Orthorhombic Ti2NbAl3 from first principles

The starting structure is a calculated one from the Open Quantum Materials Database.

The geometry is from r2SCAN (500 eV cutoff) under symmetry constraints. Values from the hybrid HSE06 follow a separate relaxation.

Computing times, on virtual CPUs of a shared Intel Xeon server
Method | k-points | One run
r2SCAN | 9×9×9 | 64 s on 1 CPU
r2SCAN+SOC | 9×9×9 | 1.9 min on 2 CPUs
HSE06 | 7×7×7 | 76 s on 2 CPUs
One run is the wall time to compute the 6-atom cell from scratch, at fixed geometry with those k-points, plus any analysis of its bands, orbitals and charges, which differs between methods.

The plasma energy is the unscreened one, from the bands' slopes on the Fermi surface, which was sampled on a fine grid of its own, and not on the k-mesh. It is not the plasmon's energy, which is shifted by transitions between bands. Among metals that have been measured, Drude fits to optical data mostly come within 10% of such values for simple and noble metals. They are up to about 40% lower for transition metals and their compounds, and lower still for strongly correlated ones. The mean over directions is a root mean square. The resistivity is only the part that phonons cause in a perfect, ordered crystal, by the Boltzmann equation with harmonic phonons and no thermal expansion. In tests, half of 74 compounds measured 1.1 to 2 times r2SCAN's value, or 1.2 to 2.1 times PBEsol's, in part from their defects. A quarter measured more, carbides often several times as much, and a few about a third less than was computed. The mean over directions is the inverse of the mean conductivity, and is near a polycrystal's value. HSE06 tends to make a metal's bands too wide and its moments too large, so a GGA is often nearer to measurement.

The crystal is orthorhombic (Cmmm). Its primitive cell in JSON:
{"lattice_angstrom": [[1.9918, -5.9817, 0.0], [1.9918, 5.9817, 0.0], [0.0, 0.0, 4.0808]], "species": ["Al", "Al", "Al", "Ti", "Ti", "Nb"], "fractional": [[0.5, 0.5, 0.5], [0.8317, 0.1683, 0.5], [0.1683, 0.8317, 0.5], [0.6667, 0.3333, 0.0], [0.3333, 0.6667, 0.0], [0.0, 0.0, 0.0]]}

Property | Method and value
Formation energy (eV/atom) | r2SCAN gives −0.443, HSE06 gives −0.449
Volume per atom (Å³) | r2SCAN gives 16.21, HSE06 gives 16.14
Resistivity from phonons at 300 K (mean over directions), in μΩ cm | r2SCAN gives 20.0
Drude plasma energy (mean over directions), in eV | r2SCAN gives 4.85

It has no band gap in r2SCAN, and the states at the Fermi level are mainly Ti d. It has none in HSE06 either.

At 0 K, r2SCAN finds no imaginary vibration in a supercell of 288 atoms.